Relaxed structures: SnSi3

In SnSi3, a fraction x of the Sn atoms was replaced by Ge. Every composition used one cell of 8 atoms with 2 of these sites, and the atoms and the lattice relaxed.

SnSi3 (C2/m), relaxed in HSE06 (our DFT code):
{"group": "C2/m", "cell": {"a": 13.397, "b": 4.041, "c": 6.991, "beta": 99.59}, "sites": [["Si", "4i", 0.0387, 0.5, 0.3647], ["Si", "4i", 0.2179, 0.5, 0.4121], ["Si", "4i", 0.2285, 0, 0.9045], ["Sn", "4i", 0.0336, 0, 0.8267]]}

SnSi3 (C2/m), relaxed in GAM (VASP):
{"group": "C2/m", "cell": {"a": 13.438, "b": 4.048, "c": 7.018, "beta": 99.65}, "sites": [["Si", "4i", 0.0397, 0.5, 0.3675], ["Si", "4i", 0.2178, 0.5, 0.4121], ["Si", "4i", 0.2293, 0, 0.9045], ["Sn", "4i", 0.0337, 0, 0.8244]]}

SnSi3 (C2/m), relaxed in LDA (GPAW):
{"group": "C2/m", "cell": {"a": 13.282, "b": 4.009, "c": 6.925, "beta": 99.62}, "sites": [["Si", "4i", 0.0388, 0.5, 0.3643], ["Si", "4i", 0.218, 0.5, 0.4122], ["Si", "4i", 0.2286, 0, 0.9046], ["Sn", "4i", 0.0337, 0, 0.8269]]}

SnSi3 (C2/m), relaxed in r2SCAN+rVV10 (our DFT code):
{"group": "C2/m", "cell": {"a": 13.382, "b": 4.037, "c": 6.983, "beta": 99.6}, "sites": [["Si", "4i", 0.0389, 0.5, 0.3649], ["Si", "4i", 0.2179, 0.5, 0.4121], ["Si", "4i", 0.2287, 0, 0.9045], ["Sn", "4i", 0.0337, 0, 0.8267]]}

SnSi3 (C2/m), relaxed in r2SCAN0 (our DFT code):
{"group": "C2/m", "cell": {"a": 13.35, "b": 4.025, "c": 6.971, "beta": 99.59}, "sites": [["Si", "4i", 0.0385, 0.5, 0.3642], ["Si", "4i", 0.2179, 0.5, 0.4119], ["Si", "4i", 0.2283, 0, 0.9046], ["Sn", "4i", 0.0336, 0, 0.8271]]}

SnGeSi6 (Cm), relaxed in HSE06 (our DFT code):
{"group": "Cm", "cell": {"a": 13.137, "b": 3.961, "c": 6.863, "beta": 99.85}, "sites": [["Ge", "2a", 0.4667, 0.5, 0.1746], ["Si", "2a", 0.0324, 0.5, 0.3481], ["Si", "2a", 0.2157, 0.5, 0.4069], ["Si", "2a", 0.2314, 0, 0.9094], ["Si", "2a", 0.2793, 0, 0.5873], ["Si", "2a", 0.2813, 0.5, 0.0995], ["Si", "2a", 0.4608, 0, 0.6338], ["Sn", "2a", 0.0324, 0, 0.8404]]}

SnGeSi6 (Cm), relaxed in PBEsol (our DFT code):
{"group": "Cm", "cell": {"a": 13.117, "b": 3.956, "c": 6.849, "beta": 99.87}, "sites": [["Ge", "2a", 0.0333, 0, 0.8249], ["Si", "2a", 0.0395, 0.5, 0.3667], ["Si", "2a", 0.2188, 0, 0.9003], ["Si", "2a", 0.2209, 0.5, 0.413], ["Si", "2a", 0.2682, 0.5, 0.0904], ["Si", "2a", 0.2844, 0, 0.593], ["Si", "2a", 0.4675, 0, 0.6521], ["Sn", "2a", 0.4675, 0.5, 0.1595]]}

SnGeSi6 (Cm), relaxed in r2SCAN (our DFT code):
{"group": "Cm", "cell": {"a": 13.145, "b": 3.963, "c": 6.867, "beta": 99.86}, "sites": [["Ge", "2a", 0.4667, 0.5, 0.1748], ["Si", "2a", 0.0322, 0.5, 0.3479], ["Si", "2a", 0.2156, 0.5, 0.4068], ["Si", "2a", 0.2316, 0, 0.9096], ["Si", "2a", 0.2793, 0, 0.5873], ["Si", "2a", 0.2815, 0.5, 0.0996], ["Si", "2a", 0.4607, 0, 0.6335], ["Sn", "2a", 0.0324, 0, 0.8405]]}

SnGeSi6 (Cm), relaxed in GAM (VASP):
{"group": "Cm", "cell": {"a": 13.173, "b": 3.968, "c": 6.884, "beta": 99.87}, "sites": [["Ge", "2a", 0.4667, 0.5, 0.1761], ["Si", "2a", 0.0332, 0.5, 0.3512], ["Si", "2a", 0.2158, 0.5, 0.4078], ["Si", "2a", 0.2322, 0, 0.9093], ["Si", "2a", 0.2795, 0, 0.5874], ["Si", "2a", 0.2801, 0.5, 0.0997], ["Si", "2a", 0.4598, 0, 0.6311], ["Sn", "2a", 0.0326, 0, 0.8374]]}

SnGeSi6 (Cm), relaxed in LDA (GPAW):
{"group": "Cm", "cell": {"a": 13.037, "b": 3.933, "c": 6.805, "beta": 99.87}, "sites": [["Ge", "2a", 0.0332, 0, 0.8257], ["Si", "2a", 0.0392, 0.5, 0.3659], ["Si", "2a", 0.2189, 0, 0.9005], ["Si", "2a", 0.2208, 0.5, 0.4128], ["Si", "2a", 0.2687, 0.5, 0.0905], ["Si", "2a", 0.2842, 0, 0.593], ["Si", "2a", 0.4674, 0, 0.6521], ["Sn", "2a", 0.4675, 0.5, 0.1594]]}

SnGeSi6 (Cm), relaxed in r2SCAN+rVV10 (our DFT code):
{"group": "Cm", "cell": {"a": 13.117, "b": 3.954, "c": 6.852, "beta": 99.86}, "sites": [["Ge", "2a", 0.4667, 0.5, 0.1748], ["Si", "2a", 0.0323, 0.5, 0.3478], ["Si", "2a", 0.2156, 0.5, 0.4068], ["Si", "2a", 0.2316, 0, 0.9096], ["Si", "2a", 0.2792, 0, 0.5872], ["Si", "2a", 0.2815, 0.5, 0.0996], ["Si", "2a", 0.4607, 0, 0.6335], ["Sn", "2a", 0.0325, 0, 0.8407]]}

SnGeSi6 (Cm), relaxed in r2SCAN0 (our DFT code):
{"group": "Cm", "cell": {"a": 13.09, "b": 3.944, "c": 6.841, "beta": 99.85}, "sites": [["Ge", "2a", 0.4667, 0.5, 0.1743], ["Si", "2a", 0.0321, 0.5, 0.3477], ["Si", "2a", 0.2157, 0.5, 0.4067], ["Si", "2a", 0.2312, 0, 0.9094], ["Si", "2a", 0.2793, 0, 0.5874], ["Si", "2a", 0.2816, 0.5, 0.0994], ["Si", "2a", 0.461, 0, 0.6343], ["Sn", "2a", 0.0324, 0, 0.8408]]}

GeSi3 (C2/m), relaxed in HSE06 (our DFT code):
{"group": "C2/m", "cell": {"a": 12.884, "b": 3.888, "c": 6.726, "beta": 100.02}, "sites": [["Ge", "4i", 0.0319, 0, 0.8394], ["Si", "4i", 0.0328, 0.5, 0.3485], ["Si", "4i", 0.2185, 0.5, 0.4076], ["Si", "4i", 0.2212, 0, 0.9058]]}

GeSi3 (C2/m), relaxed in r2SCAN+rVV10 (our DFT code):
{"group": "C2/m", "cell": {"a": 12.859, "b": 3.88, "c": 6.712, "beta": 100.03}, "sites": [["Ge", "4i", 0.0319, 0, 0.8396], ["Si", "4i", 0.0327, 0.5, 0.3482], ["Si", "4i", 0.2185, 0.5, 0.4075], ["Si", "4i", 0.221, 0, 0.9059]]}

GeSi3 (C2/m), relaxed in r2SCAN0 (our DFT code):
{"group": "C2/m", "cell": {"a": 12.835, "b": 3.871, "c": 6.702, "beta": 100.01}, "sites": [["Ge", "4i", 0.0318, 0, 0.8398], ["Si", "4i", 0.0326, 0.5, 0.3479], ["Si", "4i", 0.2185, 0.5, 0.4074], ["Si", "4i", 0.2209, 0, 0.9059]]}
